Relaxed structures: GaN

Hydrostatic pressure was applied to GaN. The atoms and the lattice relaxed at each pressure.

GaN (F-43m), relaxed in HSEsol (VASP):
{"group": "F-43m", "cell": {"a": 4.465}, "sites": [["Ga", "4a", 0, 0, 0], ["N", "4c", 0.25, 0.25, 0.25]]}

GaN (F-43m), at 4 GPa, relaxed in r2SCAN (VASP):
{"group": "F-43m", "cell": {"a": 4.477}, "sites": [["Ga", "4a", 0, 0, 0], ["N", "4c", 0.25, 0.25, 0.25]]}

GaN (F-43m), at 4 GPa, relaxed in LDA (Quantum ESPRESSO):
{"group": "F-43m", "cell": {"a": 4.431}, "sites": [["Ga", "4a", 0, 0, 0], ["N", "4c", 0.25, 0.25, 0.25]]}

GaN (F-43m), at 4 GPa, relaxed in HSE06 (VASP):
{"group": "F-43m", "cell": {"a": 4.468}, "sites": [["Ga", "4a", 0, 0, 0], ["N", "4c", 0.25, 0.25, 0.25]]}

GaN (F-43m), at 4 GPa, relaxed in HSEsol (VASP):
{"group": "F-43m", "cell": {"a": 4.438}, "sites": [["Ga", "4a", 0, 0, 0], ["N", "4c", 0.25, 0.25, 0.25]]}

GaN (F-43m), at 8 GPa, relaxed in r2SCAN (VASP):
{"group": "F-43m", "cell": {"a": 4.45}, "sites": [["Ga", "4a", 0, 0, 0], ["N", "4c", 0.25, 0.25, 0.25]]}

GaN (F-43m), at 8 GPa, relaxed in LDA (Quantum ESPRESSO):
{"group": "F-43m", "cell": {"a": 4.406}, "sites": [["Ga", "4a", 0, 0, 0], ["N", "4c", 0.25, 0.25, 0.25]]}

GaN (F-43m), at 8 GPa, relaxed in HSE06 (VASP):
{"group": "F-43m", "cell": {"a": 4.441}, "sites": [["Ga", "4a", 0, 0, 0], ["N", "4c", 0.25, 0.25, 0.25]]}

GaN (F-43m), at 8 GPa, relaxed in HSEsol (VASP):
{"group": "F-43m", "cell": {"a": 4.413}, "sites": [["Ga", "4a", 0, 0, 0], ["N", "4c", 0.25, 0.25, 0.25]]}

GaN (F-43m), at 12 GPa, relaxed in r2SCAN (VASP):
{"group": "F-43m", "cell": {"a": 4.425}, "sites": [["Ga", "4a", 0, 0, 0], ["N", "4c", 0.25, 0.25, 0.25]]}

GaN (F-43m), at 12 GPa, relaxed in PBEsol (VASP):
{"group": "F-43m", "cell": {"a": 4.413}, "sites": [["Ga", "4a", 0, 0, 0], ["N", "4c", 0.25, 0.25, 0.25]]}

GaN (F-43m), at 12 GPa, relaxed in LDA (Quantum ESPRESSO):
{"group": "F-43m", "cell": {"a": 4.382}, "sites": [["Ga", "4a", 0, 0, 0], ["N", "4c", 0.25, 0.25, 0.25]]}

GaN (F-43m), at 12 GPa, relaxed in HSE06 (VASP):
{"group": "F-43m", "cell": {"a": 4.419}, "sites": [["Ga", "4a", 0, 0, 0], ["N", "4c", 0.25, 0.25, 0.25]]}

GaN (F-43m), at 12 GPa, relaxed in HSEsol (VASP):
{"group": "F-43m", "cell": {"a": 4.389}, "sites": [["Ga", "4a", 0, 0, 0], ["N", "4c", 0.25, 0.25, 0.25]]}
